Tetragonal Ag2SbAlTe4 from first principles

The starting structure is a calculated one from the Alexandria database (agm004786840).

Method
We optimised the atoms and lattice with plane-wave r2SCAN in our DFT code, keeping the symmetry. For comparison we relaxed it with the hybrid HSE06 (our DFT code) and PBEsol (our DFT code).

Computing times, on virtual CPUs of a shared AMD EPYC server
Method | k-points | One run
r2SCAN (our DFT code) | 6×6×6 | 2 min on 1 CPU
PBEsol (our DFT code) | 6×6×6 | 76 s on 1 CPU
r2SCAN+D3(BJ)-ATM (our DFT code) | 6×6×6 | 58 s on 1 CPU
DD-PBE0 (VASP) | 3×3×3 | not given
HSE06 (our DFT code) | 3×3×3 | 52 s on 2 CPUs
One run is the wall time to compute the 8-atom cell from scratch, at fixed geometry with those k-points, plus any analysis of its bands, orbitals and charges, which differs between methods. One run of DD-PBE0 (VASP) leaves out the run for its permittivity. Semilocal runs correct the energies, forces and stresses of HSE06 (our DFT code) for a coarse k-mesh, and a single run's time leaves them out.

Spin-orbit coupling is left out of the properties listed below, though the crystal holds Sb and Te. The HSE06 k-mesh is coarse, which can put its gap about 0.05 eV off.

Structure
{"space_group": "I-4 (No. 82)", "abc_angstrom": [6.502, 6.502, 12.866], "angles": [90, 90, 90], "sites": [["Al", "2b", 0, 0, 0.5], ["Ag", "2a", 0, 0, 0], ["Ag", "2d", 0.5, 0, 0.25], ["Sb", "2c", 0, 0.5, 0.25], ["Te", "8g", 0.2757, 0.2481, 0.1139]]}

Stability
At 0 K, r2SCAN finds a vibration that is very soft or unstable, though BEEF-vdW in the program VASP finds no imaginary vibration at the zone centre.

Properties
Property | Method and value
Band gap (eV) | r2SCAN gives 0.89, HSE06 gives 1.19, PBEsol gives 0.64
Formation energy (eV/atom) | r2SCAN gives −0.182, HSE06 gives −0.229, PBEsol gives −0.078
Volume per atom (Å³) | r2SCAN gives 33.99, HSE06 gives 34.12, PBEsol gives 32.84
Harmonic-mean electron mass (m_e) | r2SCAN gives 0.537, HSE06 gives 0.530, PBEsol gives 0.520

In r2SCAN the gap is indirect; the valence edge is mainly Te p. Local-orbital PBEsol+D3(BJ) in the program SIESTA disagrees on the formation energy, giving 0.102 eV/atom.